Relaxed structures: TiGa

Biaxial strain was applied to TiGa in the (001) plane. Positive strain is tensile. The atoms and the rest of the lattice relaxed, so that the only stress is the imposed one.

TiGa (P4/mmm), -2.4% biaxial strain in the (001) plane, relaxed in PBEsol (Quantum ESPRESSO) (doubtful):
{"group": "P4/mmm", "cell": {"a": 2.713, "c": 3.996}, "sites": [["Ga", "1a", 0, 0, 0], ["Ti", "1d", 0.5, 0.5, 0.5]]}

TiGa (P4/mmm), -2.4% biaxial strain in the (001) plane, relaxed in PBE (GPAW):
{"group": "P4/mmm", "cell": {"a": 2.758, "c": 4.054}, "sites": [["Ga", "1a", 0, 0, 0], ["Ti", "1d", 0.5, 0.5, 0.5]]}

TiGa (P4/mmm), -2.4% biaxial strain in the (001) plane, relaxed in r2SCAN (VASP):
{"group": "P4/mmm", "cell": {"a": 2.732, "c": 4.035}, "sites": [["Ga", "1a", 0, 0, 0], ["Ti", "1d", 0.5, 0.5, 0.5]]}

TiGa (P4/mmm), -1.2% biaxial strain in the (001) plane, relaxed in PBEsol (Quantum ESPRESSO) (doubtful):
{"group": "P4/mmm", "cell": {"a": 2.746, "c": 3.946}, "sites": [["Ga", "1a", 0, 0, 0], ["Ti", "1d", 0.5, 0.5, 0.5]]}

TiGa (P4/mmm), -1.2% biaxial strain in the (001) plane, relaxed in PBE (GPAW):
{"group": "P4/mmm", "cell": {"a": 2.792, "c": 4.005}, "sites": [["Ga", "1a", 0, 0, 0], ["Ti", "1d", 0.5, 0.5, 0.5]]}

TiGa (P4/mmm), -1.2% biaxial strain in the (001) plane, relaxed in r2SCAN (VASP):
{"group": "P4/mmm", "cell": {"a": 2.765, "c": 3.989}, "sites": [["Ga", "1a", 0, 0, 0], ["Ti", "1d", 0.5, 0.5, 0.5]]}

TiGa (P4/mmm), +1.2% biaxial strain in the (001) plane, relaxed in PBEsol (Quantum ESPRESSO) (doubtful):
{"group": "P4/mmm", "cell": {"a": 2.813, "c": 3.86}, "sites": [["Ga", "1a", 0, 0, 0], ["Ti", "1d", 0.5, 0.5, 0.5]]}

TiGa (P4/mmm), +1.2% biaxial strain in the (001) plane, relaxed in PBE (GPAW):
{"group": "P4/mmm", "cell": {"a": 2.859, "c": 3.912}, "sites": [["Ga", "1a", 0, 0, 0], ["Ti", "1d", 0.5, 0.5, 0.5]]}

TiGa (P4/mmm), +1.2% biaxial strain in the (001) plane, relaxed in r2SCAN (VASP):
{"group": "P4/mmm", "cell": {"a": 2.833, "c": 3.9}, "sites": [["Ga", "1a", 0, 0, 0], ["Ti", "1d", 0.5, 0.5, 0.5]]}

TiGa (P4/mmm), +2.4% biaxial strain in the (001) plane, relaxed in PBE (GPAW):
{"group": "P4/mmm", "cell": {"a": 2.893, "c": 3.862}, "sites": [["Ga", "1a", 0, 0, 0], ["Ti", "1d", 0.5, 0.5, 0.5]]}

TiGa (P4/mmm), +2.4% biaxial strain in the (001) plane, relaxed in r2SCAN (VASP):
{"group": "P4/mmm", "cell": {"a": 2.866, "c": 3.856}, "sites": [["Ga", "1a", 0, 0, 0], ["Ti", "1d", 0.5, 0.5, 0.5]]}

TiGa (P4/mmm), +2.4% biaxial strain in the (001) plane, other dimensions held, relaxed in PBE (GPAW):
{"group": "P4/mmm", "cell": {"a": 2.893, "c": 3.959}, "sites": [["Ga", "1a", 0, 0, 0], ["Ti", "1d", 0.5, 0.5, 0.5]]}

TiGa (P4/mmm), +2.4% biaxial strain in the (001) plane, other dimensions held, relaxed in r2SCAN (VASP):
{"group": "P4/mmm", "cell": {"a": 2.866, "c": 3.942}, "sites": [["Ga", "1a", 0, 0, 0], ["Ti", "1d", 0.5, 0.5, 0.5]]}
